Tetragonal YRuSb2 from first principles

The starting structure is a calculated one from the Alexandria database (agm002359571).

How was it computed?
We optimised the atoms and lattice with plane-wave r2SCAN in our DFT code, keeping the symmetry. For comparison we relaxed it with PBEsol (our DFT code) and the machine-learned potential PET-MAD-S 1.6.

Computing times, on virtual CPUs of a shared AMD EPYC server
Method | k-points | One run
r2SCAN (our DFT code) | 9×9×4 | 60 s on 1 CPU
r2SCAN (VASP) | 9×9×4 | not given
PBEsol (our DFT code) | 9×9×4 | 48 s on 1 CPU
r2SCAN+SOC (our DFT code) | 9×9×4 | 60 s on 2 CPUs
HSE06 (our DFT code) | 9×9×4 | 64 s on 8 CPUs
HSE12s (our DFT code) | 9×9×4 | 70 s on 8 CPUs
PET-MAD-S 1.6 | n/a | under 1 s on 1 CPU
One run is the wall time to compute the 8-atom cell from scratch, at fixed geometry with those k-points, plus any analysis of its bands, orbitals and charges, which differs between methods.

The density of states is a broadened average over interpolated bands, and can be 20% or more from the value at the Fermi level itself.

What does the calculation predict?
Property | r2SCAN | PBEsol | PET-MAD-S 1.6
Formation energy (eV/atom) | −0.731 | −0.672 | −0.684
Volume per atom (Å³) | 23.06 | 22.22 | 22.96
Bulk modulus (GPa) | n/a | 90 | 84
Density of states at E_F (states/eV per atom) | 0.36 | 0.41 | n/a
Shear modulus (GPa) | n/a | 50 | 42
Debye temperature from elasticity (K) | n/a | 292 | 269
Highest phonon at Γ (cm⁻¹) | n/a | 239 | 239

It has no band gap in r2SCAN, and the states at the Fermi level are mainly Sb p, Ru d and Y d. It has none in HSE06 or HSE12s either.

What is known of its stability?
At 0 K, PBEsol finds no imaginary vibration at the zone centre.

Where are the atoms?
{"space_group": "P4/nmm (No. 129, origin choice 1)", "abc_angstrom": [4.383, 4.383, 9.603], "angles": [90, 90, 90], "sites": [["Y", "2c", 0.5, 0, 0.2434], ["Ru", "2a", 0, 0, 0], ["Sb", "2b", 0, 0, 0.5], ["Sb", "2c", 0, 0.5, 0.1485]]}